Au2InCuSb2 (R3m)

Au2InCuSb2 was derived from Au2InSnSb2 (R3m; itself made from AuIn2 by substitution) by replacing Sn by Cu.

Method
The geometry is from PBEsol (our DFT code, 420 eV cutoff) under symmetry constraints. Values from the hybrid HSE06 (our DFT code), the machine-learned potential PET-OMat-S and r2SCAN (VASP) follow a separate relaxation.

Computing times, on virtual CPUs of a shared AMD EPYC server
Method | k-points | One run
PBEsol (our DFT code) | 9×9×9 | 67 s on 1 CPU
r2SCAN (VASP) | 9×9×9 | not given
HSE06 (our DFT code) | 7×7×7 | 89 s on 8 CPUs
PET-OMat-S | n/a | under 1 s on 1 CPU
One run is the wall time to compute the 6-atom cell from scratch, at fixed geometry with those k-points, plus any analysis of its bands, orbitals and charges, which differs between methods.

A machine-learned potential finds that this structure, once disturbed, distorts and gains at least 13 meV per atom. HSE06 tends to make a metal's bands too wide and its moments too large, so a GGA is often nearer to measurement. The density of states is a broadened average over interpolated bands, and can be 20% or more from the value at the Fermi level itself.

Structure
data_Au2InCuSb2
_symmetry_space_group_name_H-M 'R3m'
_symmetry_Int_Tables_number 160
_cell_length_a 4.523
_cell_length_b 4.523
_cell_length_c 22.797
_cell_angle_alpha 90
_cell_angle_beta 90
_cell_angle_gamma 120
loop_
_atom_site_label
_atom_site_fract_x
_atom_site_fract_y
_atom_site_fract_z
In1 0 0 0.8826
Cu1 0 0 0.6248
Sb1 0 0 0.1271
Sb2 0 0 0.3619
Au1 0 0 0.9985
Au2 0 0 0.505

Properties
Formation energy (eV/atom): PBEsol gives 0.011, HSE06 gives −0.021, PET-OMat-S gives −0.010, r2SCAN gives 0.002
Volume per atom (Å³): PBEsol gives 22.43, HSE06 gives 22.95, PET-OMat-S gives 23.47, r2SCAN gives 23.06
Density of states at E_F (states/eV per atom): PBEsol gives 0.43, HSE06 gives 0.35, r2SCAN gives 0.43

It has no band gap in PBEsol. It has none in HSE06 either.

Stability
At 0 K, PBEsol finds it unstable against strain.